BaPd2Au4 (I4/mmm)

This crystal was built from SrPd2Au4 (I4/mmm) by replacing Sr by Ba.

Method
Our DFT code relaxed the cell in r2SCAN, with our DFT code's soft PAW datasets, plane waves to 500 eV, Gaussian smearing of 0.1 eV. A copy was also relaxed with PBEsol (our DFT code).

Computing times, on virtual CPUs of a shared AMD EPYC server
Method | k-points | One run
r2SCAN (our DFT code) | 9×9×9 | 89 s on 1 CPU
PBEsol (our DFT code) | 9×9×9 | 39 s on 1 CPU
r2SCAN-L (VASP) | 9×9×9 | not given
r2SCAN+SOC (our DFT code) | 9×9×9 | 2.7 min on 6 CPUs
HSE06 (our DFT code) | 7×7×7 | 56 s on 8 CPUs
HSE12 (our DFT code) | 7×7×7 | 50 s on 8 CPUs
One run is the wall time to compute the 7-atom cell from scratch, at fixed geometry with those k-points, plus any analysis of its bands, orbitals and charges, which differs between methods.

The resistivity is only the part that phonons cause in a perfect, ordered crystal, by the Boltzmann equation with harmonic phonons and no thermal expansion. In tests, half of 74 compounds measured 1.1 to 2 times r2SCAN's value, or 1.2 to 2.1 times PBEsol's, in part from their defects. A quarter measured more, carbides often several times as much, and a few about a third less than was computed. Spin-orbit coupling is left out, and can matter with Au: in tests with Ta, W, Re, Ir and Pt, leaving it out put the resistivity 4 to 36% low. The mean over directions is the inverse of the mean conductivity, and is near a polycrystal's value.

Properties
Method | Formation energy (eV/atom) | Volume per atom (Å³) | Resistivity from phonons at 300 K (mean over directions), in μΩ cm | Bulk modulus (GPa)
r2SCAN | −0.424 | 19.99 | 20.8 | n/a
PBEsol | −0.366 | 19.24 | 16.5 | 120

It has no band gap in r2SCAN. It has none in HSE06 or HSE12 either.

Stability
At 0 K, r2SCAN finds no imaginary vibration in a supercell of 56 atoms.

Structure
{"space_group": "I4/mmm (No. 139)", "abc_angstrom": [7.112, 7.112, 5.532], "angles": [90, 90, 90], "sites": [["Ba", "2a", 0, 0, 0], ["Pd", "4d", 0, 0.5, 0.25], ["Au", "8h", 0.3045, 0.3045, 0]]}